Relaxed structures from a DFT study of Sb on Si's site in SiO2 (P3221)

They can include metastable forms and reference structures, such as a clean host or a free molecule. Learned potentials proposed many of the starting structures, and made any amorphous part.

A periodic cell (48 O and 24 Si atoms), relaxed in HSE06:
72
Lattice="-4.9196 -8.521 0 -9.8392 0 0 0 0 -10.8317" pbc="T T T"
O -12.015 -6.059 -10.188
O -7.109 -6.021 -10.185
O -9.514 -1.815 -10.228
O -4.598 -1.79 -10.211
O -9.557 -6.806 -9.691
O -4.65 -6.776 -9.706
O -7.054 -2.506 -9.667
O -2.138 -2.494 -9.668
Si -11 -6.537 -9.031
Si -6.09 -6.519 -9.038
Si -8.52 -2.274 -9.045
Si -3.599 -2.27 -9.039
O -11.51 -7.903 -8.355
O -6.608 -7.893 -8.379
O -4.102 -3.659 -8.398
O -9.018 -3.65 -8.378
O -10.912 -5.39 -7.903
O -5.993 -5.393 -7.888
O -8.48 -1.135 -7.906
O -3.55 -1.145 -7.888
Si -9.973 -4.27 -7.236
Si -5.049 -4.263 -7.239
Si -7.558 -0.005 -7.228
Si -2.622 -0.01 -7.232
O -13.426 -7.388 -6.598
O -8.49 -7.399 -6.584
O -10.908 -3.126 -6.595
O -5.967 -3.1 -6.616
O -9.059 -4.903 -6.068
O -4.14 -4.888 -6.064
O -6.658 -0.641 -6.051
O -1.688 -0.634 -6.077
Si -8.539 -6.279 -5.421
Si -3.627 -6.275 -5.431
Si -6.104 -2.018 -5.429
Si -1.175 -2.015 -5.434
O -11.996 -6.073 -4.813
O -7.075 -6.052 -4.795
O -9.58 -1.768 -4.752
O -4.676 -1.74 -4.739
O -4.616 -6.759 -4.254
O -7.126 -2.575 -4.311
O -2.208 -2.527 -4.307
O -9.533 -6.759 -4.241
Si -11.005 -6.543 -3.63
Si -6.078 -6.533 -3.623
Si -8.555 -2.296 -3.623
Si -3.639 -2.269 -3.623
O -11.507 -7.925 -2.98
O -6.587 -7.917 -2.977
O -9.085 -3.669 -2.969
O -4.153 -3.651 -2.983
O -10.967 -5.417 -2.474
O -6.023 -5.41 -2.467
O -8.436 -1.183 -2.463
O -3.525 -1.162 -2.454
Si -10.026 -4.287 -1.815
Si -5.074 -4.283 -1.821
Si -7.515 -0.033 -1.818
Si -2.594 -0.019 -1.814
O -13.377 -7.418 -1.173
O -8.45 -7.401 -1.171
O -10.957 -3.143 -1.172
O -6.005 -3.148 -1.161
O -9.101 -4.92 -0.655
O -4.128 -4.921 -0.681
O -6.574 -0.643 -0.66
O -1.654 -0.635 -0.656
Si -13.463 -6.293 -0.019
Si -8.554 -6.286 -0.01
Si -10.988 -2.021 -0.015
Si -6.06 -2.021 -0.01

A periodic cell (48 O, 1 Sb and 23 Si atoms, charge -1), relaxed in DD-RSH-CAM:
72
Lattice="-4.9196 -8.521 0 -9.8392 0 0 0 0 -10.8317" pbc="T T T"
Si -8.542 -6.346 -10.791
Si -10.988 -2.03 -10.808
O -12.074 -6.008 -10.203
O -7.341 -2.862 -10.211
O -4.897 -1.86 -10.093
O -7.22 -6.023 -9.973
O -9.674 -1.79 -9.954
O -9.694 -6.906 -9.852
O -2.365 -2.45 -9.88
O -4.723 -6.583 -9.73
Si -8.519 -2.608 -9.167
Si -11.108 -6.688 -9.109
Si -3.707 -2.155 -9.087
Si -6.07 -6.324 -8.926
O -9.177 -3.983 -8.685
O -11.739 -8.033 -8.593
O -4.012 -3.433 -8.2
O -3.482 -0.885 -8.158
O -6.493 -7.636 -8.148
O -10.872 -5.648 -7.927
O -5.879 -5.152 -7.864
O -7.952 -1.89 -7.925
Si -9.946 -4.496 -7.388
Si -7.455 -8.516 -7.252
Sb -8.162 -0.005 -7.253
Si -5.029 -4.019 -7.119
O -12.898 -6.634 -6.601
O -10.792 -3.356 -6.65
O -5.952 -2.869 -6.572
O -1.582 -0.88 -6.352
O -8.397 -7.62 -6.348
O -8.93 -5.076 -6.303
O -6.813 -0.484 -5.912
O -4.26 -4.537 -5.826
Si -10.987 -2.192 -5.58
Si -8.617 -6.352 -5.417
Si -6.182 -1.829 -5.391
Si -3.6 -5.914 -5.349
O -9.637 -1.932 -4.779
O -4.766 -1.615 -4.651
O -7.272 -6.055 -4.631
O -4.745 -6.723 -4.54
O -2.292 -2.501 -4.53
O -9.799 -6.651 -4.402
O -12.245 -5.659 -4.325
O -7.15 -2.504 -4.296
Si -6.064 -6.48 -3.694
Si -3.615 -2.177 -3.713
Si -8.57 -2.259 -3.641
Si -11.101 -6.398 -3.527
O -3.988 -3.555 -3.019
O -11.593 -7.779 -2.908
O -6.44 -7.823 -2.932
O -8.996 -3.586 -2.872
O -5.852 -5.326 -2.625
O -3.336 -1.084 -2.575
O -8.517 -1.048 -2.599
O -10.761 -5.422 -2.327
Si -4.932 -4.231 -1.946
Si -12.517 -8.513 -1.839
Si -7.359 -8.518 -1.837
Si -9.855 -4.28 -1.727
O -5.829 -3.075 -1.358
O -13.435 -7.453 -1.082
O -8.262 -7.438 -1.098
O -10.771 -3.186 -1.041
O -4.081 -4.919 -0.792
O -6.681 -0.728 -0.767
O -8.918 -4.97 -0.657
O -1.516 -0.688 -0.743
Si -6.188 -2.111 -0.153
Si -3.652 -6.249 -0.031

A periodic cell (48 O, 1 Sb and 23 Si atoms, charge -1), relaxed in r2SCAN:
72
Lattice="-4.9196 -8.521 0 -9.8392 0 0 0 0 -10.8317" pbc="T T T"
Si -8.532 -6.306 -10.807
Si -10.954 -1.986 -10.819
O -11.996 -6.008 -10.227
O -4.789 -1.841 -10.181
O -7.14 -5.984 -10.064
O -7.225 -2.886 -10.094
O -9.572 -1.771 -10.028
O -9.614 -6.946 -9.796
O -2.259 -2.491 -9.808
O -4.645 -6.594 -9.651
Si -11.076 -6.743 -9.09
Si -8.508 -2.651 -9.141
Si -3.67 -2.223 -9.091
Si -6.064 -6.35 -8.93
O -9.224 -4.049 -8.737
O -11.746 -8.117 -8.622
O -6.53 -7.731 -8.256
O -4.041 -3.567 -8.288
O -3.544 -0.991 -8.066
O -10.867 -5.728 -7.851
O -5.975 -5.207 -7.787
O -8.087 -1.986 -7.789
Si -9.987 -4.485 -7.38
Si -7.507 -8.517 -7.253
Sb -8.239 -0.009 -7.252
Si -5.069 -4.031 -7.125
O -13.038 -6.542 -6.738
O -10.889 -3.304 -6.72
O -5.943 -2.789 -6.645
O -8.456 -7.517 -6.438
O -8.958 -4.946 -6.218
O -1.616 -0.786 -6.249
O -6.819 -0.399 -5.88
O -4.302 -4.472 -5.772
Si -10.976 -2.163 -5.577
Si -8.579 -6.285 -5.41
Si -3.591 -5.875 -5.377
Si -6.147 -1.772 -5.408
O -9.552 -1.919 -4.864
O -7.169 -6.01 -4.693
O -4.681 -1.572 -4.71
O -4.647 -6.744 -4.471
O -12.13 -5.645 -4.449
O -2.203 -2.535 -4.434
O -9.692 -6.67 -4.315
O -7.069 -2.498 -4.267
Si -6.029 -6.524 -3.681
Si -8.542 -2.299 -3.661
Si -3.6 -2.216 -3.699
Si -11.077 -6.432 -3.534
O -4.029 -3.636 -3.068
O -6.471 -7.922 -3.013
O -11.623 -7.842 -2.972
O -9.02 -3.681 -2.97
O -5.885 -5.422 -2.511
O -3.396 -1.158 -2.483
O -8.561 -1.121 -2.538
O -10.842 -5.469 -2.265
Si -4.977 -4.234 -1.922
Si -12.557 -8.512 -1.837
Si -7.404 -8.518 -1.838
Si -9.907 -4.275 -1.754
O -5.902 -3.023 -1.428
O -8.322 -7.363 -1.191
O -13.477 -7.377 -1.14
O -10.813 -3.094 -1.149
O -4.099 -4.818 -0.696
O -6.711 -0.667 -0.7
O -1.548 -0.589 -0.665
O -8.963 -4.891 -0.615
Si -6.163 -2.08 -0.149
Si -3.626 -6.206 -0.011

A periodic cell (48 O, 1 Sb and 23 Si atoms, atomic moments summing to 0.8 μB), relaxed in r2SCAN:
72
Lattice="-4.9196 -8.521 0 -9.8392 0 0 0 0 -10.8317" pbc="T T T"
Si -3.624 -6.257 -10.798
Si -8.544 -6.229 -10.821
Si -6.078 -1.968 -10.802
O -9.502 -2.165 -10.561
O -11.986 -6.059 -10.189
O -7.101 -5.916 -10.162
O -4.623 -1.703 -10.156
O -9.52 -6.761 -9.651
O -2.158 -2.53 -9.721
O -4.641 -6.677 -9.621
O -7.082 -2.479 -9.628
Si -8.648 -2.389 -9.221
Si -10.995 -6.581 -9.022
Si -6.098 -6.415 -8.987
Si -3.592 -2.241 -9.031
O -11.482 -8.008 -8.453
O -6.604 -7.805 -8.356
O -9.058 -3.732 -8.421
O -4.146 -3.603 -8.371
O -9.023 -1.068 -8.352
O -3.454 -1.147 -7.859
O -10.947 -5.474 -7.838
O -6.049 -5.288 -7.819
Si -7.467 -8.516 -7.199
Si -9.995 -4.321 -7.235
Si -5.104 -4.141 -7.187
Sb -7.712 -0.252 -7.115
O -13.579 -7.165 -6.673
O -10.91 -3.155 -6.59
O -6 -2.933 -6.57
O -8.426 -7.423 -6.515
O -9.055 -4.915 -6.063
O -1.584 -0.636 -6.061
O -4.195 -4.723 -5.974
O -6.315 -0.415 -5.684
Si -8.531 -6.281 -5.387
Si -3.664 -6.141 -5.415
Si -10.911 -2.031 -5.43
Si -5.942 -1.944 -5.271
O -9.401 -1.813 -4.867
O -11.999 -6.038 -4.846
O -7.089 -5.989 -4.726
O -4.439 -1.865 -4.733
O -9.544 -6.795 -4.241
O -4.605 -6.681 -4.218
O -6.977 -2.519 -4.155
O -1.996 -2.51 -4.19
Si -11.029 -6.569 -3.661
Si -6.068 -6.474 -3.573
Si -8.483 -2.289 -3.605
Si -3.461 -2.313 -3.54
O -11.582 -7.912 -2.971
O -9.079 -3.649 -2.977
O -6.559 -7.875 -2.948
O -4.035 -3.676 -2.906
O -10.968 -5.448 -2.509
O -8.51 -1.143 -2.466
O -5.999 -5.359 -2.408
O -3.468 -1.158 -2.411
Si -10.068 -4.291 -1.863
Si -12.507 -8.52 -1.796
Si -7.478 -8.507 -1.781
Si -5.032 -4.239 -1.764
O -11.147 -3.205 -1.327
O -13.445 -7.388 -1.128
O -8.409 -7.371 -1.127
O -5.963 -3.082 -1.137
O -9.154 -4.897 -0.669
O -4.115 -4.86 -0.596
O -6.641 -0.615 -0.638
O -1.613 -0.639 -0.643
Si -11.055 -2.116 -0.136
